Relaxed structures: BaAuSn

In BaAuSn, every Au atom was replaced by Cu or Ag. Each began in the structure of BaAuSn, and the atoms and the lattice relaxed within its symmetry.

BaAuSn (P-6m2), relaxed in r2SCAN:
{"group": "P-6m2", "cell": {"a": 4.827, "c": 4.67}, "sites": [["Au", "1d", "1/3", "2/3", 0.5], ["Ba", "1a", 0, 0, 0], ["Sn", "1f", "2/3", "1/3", 0.5]]}

BaCuSn (P-6m2), held on the lattice of BaAuSn, relaxed in r2SCAN:
{"group": "P-6m2", "cell": {"a": 4.827, "c": 4.67}, "sites": [["Ba", "1a", 0, 0, 0], ["Cu", "1d", "1/3", "2/3", 0.5], ["Sn", "1f", "2/3", "1/3", 0.5]]}
